Relaxed structures: GaSbO4

In GaSbO4, a fraction x of the Ga atoms was replaced by Al. Every composition used one cell of 12 atoms with 2 of these sites, and the atoms and the lattice relaxed.

GaSbO4 (C2/m), relaxed in HSE06 (VASP):
{"group": "C2/m", "cell": {"a": 12.394, "b": 3.86, "c": 6.512, "beta": 107.12}, "sites": [["Ga", "4i", 0.1956, 0, 0.2919], ["O", "4i", 0.0604, 0, 0.3818], ["O", "4i", 0.1266, 0, 0.0054], ["O", "4i", 0.1376, 0.5, 0.698], ["O", "4i", 0.2407, 0.5, 0.3455], ["Sb", "4i", 0.1065, 0, 0.7122]]}

GaSbO4 (C2/m), relaxed in optB88-vdW (SIESTA):
{"group": "C2/m", "cell": {"a": 12.832, "b": 3.971, "c": 6.568, "beta": 107.67}, "sites": [["Ga", "4i", 0.1971, 0, 0.299], ["O", "4i", 0.0612, 0, 0.3839], ["O", "4i", 0.1118, 0, 0.014], ["O", "4i", 0.1456, 0.5, 0.7112], ["O", "4i", 0.2406, 0.5, 0.3495], ["Sb", "4i", 0.1063, 0, 0.7201]]}

AlGaSb2O8 (Cm), relaxed in HSE06 (VASP):
{"group": "Cm", "cell": {"a": 12.299, "b": 3.849, "c": 6.414, "beta": 107.16}, "sites": [["Al", "2a", 0.3023, 0.5, 0.6991], ["Ga", "2a", 0.1985, 0, 0.2995], ["O", "2a", 0.0603, 0, 0.3808], ["O", "2a", 0.1248, 0, 0.0107], ["O", "2a", 0.1422, 0.5, 0.6966], ["O", "2a", 0.2431, 0.5, 0.3572], ["O", "2a", 0.262, 0, 0.6552], ["O", "2a", 0.3636, 0, 0.2987], ["O", "2a", 0.3637, 0.5, 0.9829], ["O", "2a", 0.4385, 0.5, 0.6214], ["Sb", "2a", 0.1073, 0, 0.7146], ["Sb", "2a", 0.3937, 0.5, 0.2831]]}

AlGaSb2O8 (Cm), relaxed in PBEsol (VASP):
{"group": "Cm", "cell": {"a": 12.367, "b": 3.871, "c": 6.422, "beta": 107.26}, "sites": [["Al", "2a", 0.3019, 0.5, 0.6963], ["Ga", "2a", 0.1993, 0, 0.3006], ["O", "2a", 0.0613, 0, 0.3815], ["O", "2a", 0.1193, 0, 0.0132], ["O", "2a", 0.1442, 0.5, 0.6982], ["O", "2a", 0.2429, 0.5, 0.3584], ["O", "2a", 0.2631, 0, 0.6546], ["O", "2a", 0.3618, 0, 0.2968], ["O", "2a", 0.3658, 0.5, 0.9806], ["O", "2a", 0.4384, 0.5, 0.6211], ["Sb", "2a", 0.1078, 0, 0.7166], ["Sb", "2a", 0.3941, 0.5, 0.2822]]}

AlGaSb2O8 (Cm), relaxed in optB88-vdW (SIESTA):
{"group": "Cm", "cell": {"a": 12.647, "b": 3.941, "c": 6.514, "beta": 107.48}, "sites": [["Al", "2a", 0.302, 0.5, 0.6928], ["Ga", "2a", 0.1993, 0, 0.3018], ["O", "2a", 0.0625, 0, 0.3842], ["O", "2a", 0.1097, 0, 0.0174], ["O", "2a", 0.1487, 0.5, 0.7047], ["O", "2a", 0.2425, 0.5, 0.3596], ["O", "2a", 0.2643, 0, 0.6548], ["O", "2a", 0.3573, 0, 0.29], ["O", "2a", 0.3733, 0.5, 0.976], ["O", "2a", 0.4377, 0.5, 0.6188], ["Sb", "2a", 0.1076, 0, 0.7232], ["Sb", "2a", 0.3952, 0.5, 0.2766]]}

AlSbO4 (C2/m), relaxed in HSE06 (VASP):
{"group": "C2/m", "cell": {"a": 12.157, "b": 3.825, "c": 6.342, "beta": 107.38}, "sites": [["Al", "4i", 0.1996, 0, 0.3072], ["O", "4i", 0.0617, 0, 0.3785], ["O", "4i", 0.1339, 0, 0.0215], ["O", "4i", 0.1412, 0.5, 0.6993], ["O", "4i", 0.239, 0.5, 0.354], ["Sb", "4i", 0.1074, 0, 0.7195]]}

AlSbO4 (C2/m), relaxed in PBEsol (VASP):
{"group": "C2/m", "cell": {"a": 12.236, "b": 3.846, "c": 6.366, "beta": 107.52}, "sites": [["Al", "4i", 0.1998, 0, 0.3085], ["O", "4i", 0.0622, 0, 0.3792], ["O", "4i", 0.1307, 0, 0.023], ["O", "4i", 0.1431, 0.5, 0.7004], ["O", "4i", 0.2385, 0.5, 0.3545], ["Sb", "4i", 0.1074, 0, 0.7205]]}

AlSbO4 (C2/m), relaxed in r2SCAN (VASP):
{"group": "C2/m", "cell": {"a": 12.162, "b": 3.825, "c": 6.354, "beta": 107.45}, "sites": [["Al", "4i", 0.1996, 0, 0.3077], ["O", "4i", 0.062, 0, 0.3785], ["O", "4i", 0.1334, 0, 0.0221], ["O", "4i", 0.1415, 0.5, 0.6991], ["O", "4i", 0.2385, 0.5, 0.354], ["Sb", "4i", 0.1074, 0, 0.72]]}

AlSbO4 (C2/m), relaxed in optB88-vdW (SIESTA):
{"group": "C2/m", "cell": {"a": 12.487, "b": 3.906, "c": 6.468, "beta": 107.8}, "sites": [["Al", "4i", 0.1996, 0, 0.3114], ["O", "4i", 0.0633, 0, 0.3822], ["O", "4i", 0.1227, 0, 0.0277], ["O", "4i", 0.1475, 0.5, 0.7065], ["O", "4i", 0.237, 0.5, 0.3549], ["Sb", "4i", 0.1067, 0, 0.7274]]}
